Relaxed structures from a DFT study of Si on Sb's site in Sb2Te3 (R-3m)

They can include metastable forms and reference structures, such as a clean host or a free molecule. Learned potentials proposed many of the starting structures, and made any amorphous part.

A periodic cell (Sb19SiTe30, charge -1), relaxed in r2SCAN+rVV10:
50
Lattice="10.7161 -3.7122 0 -4.2864 2.4748 -10.3073 0 14.8487 0" pbc="T T T"
Te 0.055 2.434 -10.3
Te 4.216 2.431 -10.293
Te -2.146 6.187 -10.295
Te 2.143 6.182 -10.305
Te 6.431 6.193 -10.292
Te 0.004 9.91 -10.301
Te 2.15 13.698 -10.296
Sb 4.268 4.893 -8.354
Sb 0.043 12.425 -8.354
Sb -2.099 16.085 -8.351
Si 2.145 1.219 -8.339
Sb 6.379 1.244 -8.348
Sb 0.015 4.879 -8.347
Sb -2.129 8.671 -8.315
Sb 2.154 8.651 -8.324
Sb 6.43 8.672 -8.316
Sb 4.268 12.41 -8.338
Te 2.121 3.542 -6.759
Te 4.12 0.095 -6.733
Te 0.125 14.953 -6.736
Te -2.167 3.721 -6.646
Te 6.408 3.717 -6.633
Te 0.001 7.414 -6.635
Te 4.262 7.415 -6.63
Te -2.149 11.18 -6.627
Te 2.128 11.175 -6.628
Te 6.417 11.183 -6.633
Te 6.434 -1.242 -3.715
Te 0.044 2.481 -3.652
Te 4.285 2.486 -3.665
Te 8.594 2.467 -3.671
Te 2.139 6.16 -3.654
Te 6.444 6.192 -3.661
Te 0.019 9.874 -3.688
Te 4.308 9.868 -3.687
Te 8.606 9.886 -3.71
Te 2.161 13.604 -3.684
Sb 8.589 -2.469 -2.004
Sb 6.427 1.241 -1.997
Sb 4.267 4.976 -1.959
Sb 8.551 4.969 -1.971
Sb 2.126 8.65 -1.974
Sb -0.003 12.388 -1.998
Sb 4.293 12.372 -1.99
Sb 2.184 1.218 -1.911
Sb -0.043 4.915 -1.892
Sb 6.425 8.725 -1.925
Te 10.706 -3.707 -0.015
Te 8.576 7.435 -0.003
Te 2.143 11.144 -0.005

A periodic cell (Sb37SiTe57, charge -1), relaxed in r2SCAN+rVV10:
95
Lattice="-4.2864 9.8991 -10.3073 -15.0026 3.7122 0 -4.2864 12.3739 10.3073" pbc="T T T"
Te -4.288 9.902 -10.3
Sb -8.582 12.362 -8.354
Sb -17.154 12.362 -8.348
Sb -12.865 12.377 -8.34
Te -4.281 7.407 -6.665
Te -15 11.128 -6.664
Te -10.712 11.135 -6.663
Te -6.431 11.135 -6.667
Te -17.142 14.848 -6.666
Te -12.841 14.866 -6.67
Te -8.572 14.858 -6.667
Te -10.719 6.185 -3.654
Te -17.149 9.889 -3.655
Te -12.858 9.895 -3.659
Te -8.572 9.905 -3.654
Te -4.284 9.896 -3.67
Te -14.992 13.616 -3.651
Te -17.142 17.323 -3.653
Te -6.422 6.178 -3.648
Te -10.692 13.6 -3.632
Te -6.437 13.614 -3.65
Te -12.872 17.311 -3.648
Te -8.575 17.321 -3.639
Sb -12.854 4.956 -1.966
Sb -8.557 4.958 -1.97
Sb -14.992 8.664 -1.977
Sb -10.699 8.671 -1.973
Sb -6.412 8.67 -1.975
Sb -17.126 12.377 -1.984
Sb -12.827 12.379 -1.972
Sb -19.28 16.089 -1.981
Sb -10.723 16.07 -1.965
Sb -6.428 16.09 -1.965
Sb -17.137 19.809 -1.976
Sb -12.863 19.778 -1.97
Sb -8.576 19.804 -1.959
Sb -4.271 5.023 -1.897
Sb -8.507 12.347 -1.904
Sb -15.04 16.06 -1.918
Te -10.713 3.713 -0.001
Te -6.43 3.718 -0.004
Te -2.142 3.719 -0.001
Te -12.858 7.423 -0.008
Te -8.566 7.426 -0.011
Te -4.288 7.501 0.009
Te -15.005 11.126 -0.014
Te -10.709 11.129 -0.005
Te -6.363 11.089 0.008
Te -17.2 14.809 -0.002
Te -12.861 14.834 0
Te -8.572 14.835 0.002
Te -19.288 18.548 -0.01
Te -10.715 18.55 0.007
Te -15.011 18.558 -0.001
Te -21.435 22.266 0.004
Te -17.146 22.271 0.005
Te -12.865 22.266 0.008
Sb -17.186 9.934 1.947
Sb -6.417 13.535 1.943
Sb -15.072 13.593 1.944
Sb -17.185 17.251 1.943
Sb -15.012 6.191 1.963
Sb -10.709 6.186 1.966
Sb -6.398 6.227 1.95
Sb -12.864 9.887 1.968
Sb -8.523 9.893 1.951
Si -4.301 9.877 1.966
Sb -10.736 13.584 1.966
Sb -12.88 17.303 1.956
Sb -8.57 17.288 1.965
Sb -19.298 21.007 1.966
Sb -15.031 21.011 1.968
Sb -10.724 21.015 1.956
Te -17.311 12.46 3.537
Te -19.289 15.885 3.53
Te -15.014 8.682 3.64
Te -10.693 8.665 3.636
Te -6.281 8.741 3.558
Te -12.883 12.364 3.641
Te -8.561 12.357 3.642
Te -6.418 16.04 3.639
Te -15.018 16.062 3.634
Te -10.722 16.067 3.641
Te -17.16 19.76 3.645
Te -12.861 19.783 3.643
Te -15.015 11.149 6.654
Te -10.713 11.14 6.656
Te -6.434 11.142 6.672
Te -17.148 14.847 6.669
Te -12.861 14.848 6.661
Te -8.575 14.874 6.685
Te -19.294 18.543 6.652
Sb -10.692 13.635 8.348
Sb -6.435 13.632 8.35
Sb -14.994 13.618 8.35

A periodic cell (Sb37SiTe57, charge -1), relaxed in r2SCAN+rVV10:
95
Lattice="-4.2864 9.8991 -10.3073 -15.0026 3.7122 0 -4.2864 12.3739 10.3073" pbc="T T T"
Te -4.288 9.9 -10.299
Sb -17.146 12.371 -8.332
Sb -12.861 12.383 -8.32
Sb -8.575 12.368 -8.335
Te -4.286 7.414 -6.627
Te -15.002 11.13 -6.625
Te -10.719 11.134 -6.627
Te -6.435 11.138 -6.628
Te -17.145 14.854 -6.628
Te -12.846 14.873 -6.63
Te -8.576 14.864 -6.631
Te -10.716 6.178 -3.69
Te -6.419 6.178 -3.686
Te -17.143 9.89 -3.688
Te -12.851 9.892 -3.699
Te -8.567 9.9 -3.687
Te -4.28 9.898 -3.707
Te -14.995 13.612 -3.69
Te -10.694 13.597 -3.671
Te -6.434 13.612 -3.684
Te -17.142 17.323 -3.691
Te -12.861 17.312 -3.675
Te -8.574 17.322 -3.68
Sb -12.861 4.949 -1.982
Sb -8.563 4.951 -1.988
Sb -14.995 8.657 -1.996
Sb -10.706 8.661 -1.99
Sb -6.417 8.663 -1.994
Sb -17.132 12.372 -1.998
Sb -12.835 12.371 -1.992
Sb -19.284 16.085 -1.998
Sb -10.728 16.064 -1.989
Sb -6.438 16.085 -1.985
Sb -17.147 19.805 -1.997
Sb -12.866 19.77 -1.99
Sb -8.58 19.796 -1.978
Sb -4.279 5.015 -1.913
Sb -8.513 12.339 -1.912
Sb -15.05 16.053 -1.932
Te -10.713 3.712 0
Te -6.431 3.714 -0.006
Te -2.141 3.715 -0.004
Te -12.858 7.425 -0.007
Te -8.566 7.426 -0.015
Te -4.286 7.49 0.007
Te -15.003 11.128 -0.013
Te -10.714 11.128 -0.008
Te -6.369 11.097 0.004
Te -17.199 14.809 0
Te -12.863 14.836 -0.005
Te -8.572 14.836 0.004
Te -19.288 18.549 -0.009
Te -15.012 18.555 -0.005
Te -10.716 18.55 0.009
Te -21.434 22.266 0.008
Te -17.147 22.27 0.008
Te -12.865 22.267 0.011
Sb -15.004 6.195 1.983
Sb -10.703 6.196 1.985
Sb -6.392 6.231 1.967
Sb -17.18 9.942 1.961
Sb -12.859 9.894 1.99
Sb -8.514 9.903 1.963
Si -4.291 9.887 2.005
Sb -6.41 13.548 1.96
Sb -15.068 13.604 1.956
Sb -10.731 13.592 1.983
Sb -17.177 17.252 1.956
Sb -12.873 17.31 1.974
Sb -8.566 17.297 1.985
Sb -19.291 21.012 1.984
Sb -15.024 21.015 1.984
Sb -10.72 21.02 1.974
Te -6.285 8.744 3.582
Te -17.294 12.455 3.581
Te -19.291 15.905 3.579
Te -15.019 8.684 3.675
Te -10.691 8.668 3.676
Te -12.889 12.369 3.676
Te -8.565 12.36 3.675
Te -6.425 16.047 3.679
Te -15.022 16.065 3.672
Te -10.724 16.069 3.681
Te -17.164 19.757 3.676
Te -12.866 19.786 3.682
Te -15.017 11.146 6.616
Te -10.711 11.133 6.619
Te -6.428 11.128 6.631
Te -17.143 14.845 6.629
Te -12.854 14.842 6.623
Te -8.57 14.86 6.642
Te -19.29 18.538 6.613
Sb -15.001 13.613 8.331
Sb -10.698 13.625 8.33
Sb -6.443 13.619 8.325

A periodic cell (Sb19SiTe30, charge -1), relaxed in HSE06:
50
Lattice="10.7161 -3.7122 0 -4.2864 2.4748 -10.3073 0 14.8487 0" pbc="T T T"
Te 4.226 2.438 -10.3
Te -2.147 6.188 -10.299
Te 6.433 6.193 -10.291
Te 0.005 9.909 -10.305
Te 2.15 13.684 -10.303
Si 2.146 1.215 -8.358
Sb 6.374 1.237 -8.359
Sb 0.021 4.871 -8.352
Sb 4.263 4.891 -8.365
Sb 0.049 12.431 -8.368
Sb -2.089 16.082 -8.362
Sb 2.156 8.644 -8.332
Sb -2.132 8.671 -8.324
Sb 6.436 8.666 -8.325
Sb 4.264 12.414 -8.346
Te 4.115 0.098 -6.766
Te 2.129 3.528 -6.787
Te 0.134 14.952 -6.771
Te -2.167 3.715 -6.69
Te 6.402 3.71 -6.679
Te -0.003 7.419 -6.675
Te 4.267 7.418 -6.673
Te -2.14 11.176 -6.666
Te 2.126 11.172 -6.668
Te 6.418 11.178 -6.681
Te 6.439 -1.242 -3.67
Te 0.02 9.883 -3.653
Te 4.303 9.877 -3.65
Te 8.597 9.884 -3.661
Te 0.039 2.478 -3.603
Te 4.287 2.484 -3.624
Te 8.587 2.462 -3.627
Te 2.137 6.167 -3.601
Te 6.449 6.201 -3.612
Te 2.157 13.606 -3.649
Sb 8.59 -2.47 -1.996
Sb 6.423 1.243 -1.989
Sb 4.269 4.98 -1.957
Sb 8.553 4.97 -1.963
Sb 2.123 8.654 -1.965
Sb -0.004 12.388 -1.989
Sb 4.29 12.375 -1.982
Sb 2.189 1.218 -1.899
Sb -0.051 4.916 -1.879
Sb 6.42 8.737 -1.909
Te 10.704 -3.707 -0.019
Te 4.33 -0.03 0
Te 6.433 3.705 0.001
Te 8.576 7.434 -0.002
Te 2.142 11.143 -0.004

A periodic cell (Sb19SiTe30, net moment 1 μB), relaxed in HSE06:
50
Lattice="10.7161 -3.7122 0 -4.2864 2.4748 -10.3073 0 14.8487 0" pbc="T T T"
Te 4.216 2.443 -10.288
Te 0.058 2.451 -10.289
Te -2.15 6.196 -10.281
Te 2.146 6.187 -10.3
Te 6.427 6.192 -10.283
Te 0.002 9.924 -10.294
Te 4.28 9.915 -10.299
Te 2.149 13.715 -10.279
Sb 6.372 1.254 -8.351
Sb 4.267 4.899 -8.357
Sb 0.047 12.421 -8.37
Sb -2.11 16.096 -8.361
Si 2.114 1.196 -8.34
Sb -0.004 4.89 -8.338
Sb 2.149 8.645 -8.321
Sb -2.134 8.678 -8.296
Sb 6.434 8.675 -8.313
Sb 4.255 12.394 -8.346
Te 4.067 0.127 -6.774
Te 2.122 3.475 -6.804
Te 0.15 14.965 -6.772
Te -2.185 3.733 -6.666
Te 6.411 3.722 -6.657
Te 4.267 7.412 -6.663
Te -2.135 11.2 -6.651
Te 2.123 11.169 -6.659
Te 6.411 11.194 -6.664
Te 0.002 7.409 -6.647
Te 6.433 -1.226 -3.695
Te 0.01 9.886 -3.656
Te 8.6 9.92 -3.667
Te 2.164 13.615 -3.653
Te 0.041 2.491 -3.623
Te 4.302 2.491 -3.625
Te 8.595 2.479 -3.638
Te 2.143 6.176 -3.606
Te 6.45 6.21 -3.62
Te 4.3 9.897 -3.642
Sb 8.604 -2.445 -2.011
Sb 6.443 1.259 -1.988
Sb 4.286 4.993 -1.954
Sb 8.56 4.977 -1.957
Sb 2.132 8.67 -1.969
Sb 0.008 12.392 -1.999
Sb 4.294 12.386 -1.993
Sb 2.19 1.23 -1.899
Sb -0.037 4.934 -1.89
Sb 6.434 8.732 -1.914
Te 10.705 -3.704 -0.008
Te 2.138 11.155 -0.001

A periodic cell (Sb19SiTe30, charge -1), relaxed in DD-RSH-CAM:
50
Lattice="10.7161 -3.7122 0 -4.2864 2.4748 -10.3073 0 14.8487 0" pbc="T T T"
Te 0.049 2.441 -10.304
Te 4.219 2.435 -10.296
Te -2.147 6.188 -10.298
Te 6.431 6.193 -10.291
Te 0.005 9.91 -10.304
Te 2.151 13.692 -10.299
Sb 6.376 1.239 -8.351
Sb 4.265 4.895 -8.356
Sb 0.047 12.429 -8.359
Sb -2.092 16.083 -8.354
Si 2.145 1.215 -8.349
Sb 0.02 4.875 -8.344
Sb 2.155 8.646 -8.324
Sb -2.133 8.672 -8.316
Sb 6.436 8.667 -8.316
Sb 4.264 12.414 -8.338
Te 2.128 3.523 -6.763
Te 4.109 0.103 -6.74
Te -2.169 3.717 -6.656
Te 0.137 14.956 -6.744
Te 6.401 3.712 -6.645
Te -0.005 7.42 -6.641
Te 4.266 7.419 -6.639
Te -2.141 11.179 -6.631
Te 2.124 11.173 -6.634
Te 6.416 11.179 -6.647
Te 6.439 -1.244 -3.705
Te 4.287 2.484 -3.656
Te 8.591 2.46 -3.661
Te 0.022 9.88 -3.687
Te 4.305 9.873 -3.685
Te 8.599 9.883 -3.697
Te 2.159 13.605 -3.682
Te 0.043 2.478 -3.633
Te 2.136 6.162 -3.634
Te 6.45 6.203 -3.644
Sb 8.588 -2.472 -2.005
Sb 6.423 1.242 -1.997
Sb 4.27 4.978 -1.963
Sb 8.555 4.969 -1.971
Sb 2.124 8.653 -1.973
Sb -0.004 12.387 -1.998
Sb 4.29 12.373 -1.991
Sb 2.189 1.217 -1.907
Sb -0.049 4.916 -1.886
Sb 6.422 8.735 -1.918
Te 10.704 -3.708 -0.019
Te 6.432 3.705 0.001
Te 8.576 7.435 -0.002
Te 2.142 11.143 -0.004

A periodic cell (Sb19SiTe30, net moment 1 μB), relaxed in DD-RSH-CAM:
50
Lattice="10.7161 -3.7122 0 -4.2864 2.4748 -10.3073 0 14.8487 0" pbc="T T T"
Te 0.058 2.448 -10.291
Te 4.216 2.442 -10.29
Te -2.149 6.197 -10.282
Te 2.145 6.186 -10.3
Te 6.428 6.193 -10.283
Te 0.001 9.922 -10.294
Te 4.282 9.914 -10.3
Te 2.148 13.717 -10.281
Sb 0.046 12.425 -8.359
Si 2.116 1.198 -8.325
Sb 6.369 1.254 -8.341
Sb -0.001 4.889 -8.328
Sb 4.263 4.898 -8.345
Sb 2.148 8.647 -8.311
Sb -2.136 8.679 -8.286
Sb 6.432 8.677 -8.302
Sb 4.254 12.402 -8.335
Sb -2.109 16.097 -8.35
Te 2.122 3.483 -6.765
Te 4.073 0.126 -6.736
Te 0.145 14.965 -6.735
Te -2.185 3.733 -6.632
Te 6.407 3.723 -6.622
Te 0 7.412 -6.611
Te 4.265 7.414 -6.625
Te -2.137 11.201 -6.613
Te 2.121 11.172 -6.622
Te 6.41 11.197 -6.628
Te 6.435 -1.231 -3.731
Te 0.047 2.49 -3.658
Te 4.299 2.493 -3.659
Te 8.597 2.478 -3.673
Te 6.452 6.213 -3.654
Te 0.014 9.884 -3.694
Te 4.303 9.891 -3.683
Te 8.6 9.912 -3.709
Te 2.164 13.612 -3.691
Te 2.143 6.174 -3.644
Sb 8.603 -2.448 -2.022
Sb 6.442 1.254 -1.999
Sb 4.285 4.992 -1.963
Sb 8.563 4.976 -1.967
Sb 2.134 8.668 -1.98
Sb 0.008 12.393 -2.011
Sb 4.296 12.384 -2.004
Sb 2.192 1.228 -1.908
Sb -0.035 4.932 -1.899
Sb 6.435 8.738 -1.922
Te 10.704 -3.704 -0.009
Te 2.137 11.155 0
